Tetragonal TaPt6Ge from first principles

TaPt6Ge was built from TaPt6Ga (P4/mmm) by replacing Ga by Ge.

Method
Structure relaxed by r2SCAN in our DFT code. Relaxed separately: the hybrid HSE06 (our DFT code), PBEsol (our DFT code) and the machine-learned potential PET-MAD-S 1.6.

Computing times, on virtual CPUs of a shared AMD EPYC server
Method | k-points | One run
r2SCAN (our DFT code) | 9×9×5 | 54 s on 1 CPU
PBEsol (our DFT code) | 9×9×5 | 40 s on 1 CPU
LAK (VASP) | 9×9×5 | not given
TM (VASP) | 9×9×5 | not given
HSE06 (our DFT code) | 7×7×4 | 47 s on 4 CPUs
PET-MAD-S 1.6 | n/a | under 1 s on 1 CPU
One run is the wall time to compute the 8-atom cell from scratch, at fixed geometry with those k-points, plus any analysis of its bands, orbitals and charges, which differs between methods.

HSE06 tends to make a metal's bands too wide and its moments too large, so a GGA is often nearer to measurement. The density of states is a broadened average over interpolated bands, and can be 20% or more from the value at the Fermi level itself.

Structure
The crystal is tetragonal (P4/mmm). Its primitive cell in POSCAR format:
TaPt6Ge
1.0
3.9511 0 0
0 3.9511 0
0 0 7.945
Ge Ta Pt
1 1 6
Direct
0 0 0.5
0 0 0
0.5 0.5 0
0.5 0.5 0.5
0 0.5 0.2432
0 0.5 0.7568
0.5 0 0.2432
0.5 0 0.7568

Stability
At 0 K, PBEsol finds no imaginary vibration at the zone centre.

Properties
Property | Method and value
Formation energy (eV/atom) | r2SCAN gives −0.455, HSE06 gives −0.588, PBEsol gives −0.467, PET-MAD-S 1.6 gives −0.494
Volume per atom (Å³) | r2SCAN gives 15.50, HSE06 gives 15.37, PBEsol gives 15.28, PET-MAD-S 1.6 gives 15.52
Bulk modulus (GPa) | r2SCAN gives 239, HSE06 gives 248, PBEsol gives 250, PET-MAD-S 1.6 gives 186
Density of states at E_F (states/eV per atom) | r2SCAN gives 0.56, HSE06 gives 0.40, PBEsol gives 0.63
Shear modulus (GPa) | r2SCAN gives 66, PBEsol gives 72, PET-MAD-S 1.6 gives 67
Debye temperature from elasticity (K) | r2SCAN gives 251, PBEsol gives 260, PET-MAD-S 1.6 gives 251
Highest phonon at Γ (cm⁻¹) | HSE06 gives 182, PBEsol gives 179, PET-MAD-S 1.6 gives 171

It has no band gap in r2SCAN, and the states at the Fermi level are mainly Pt d and Ta d. It has none in HSE06 either.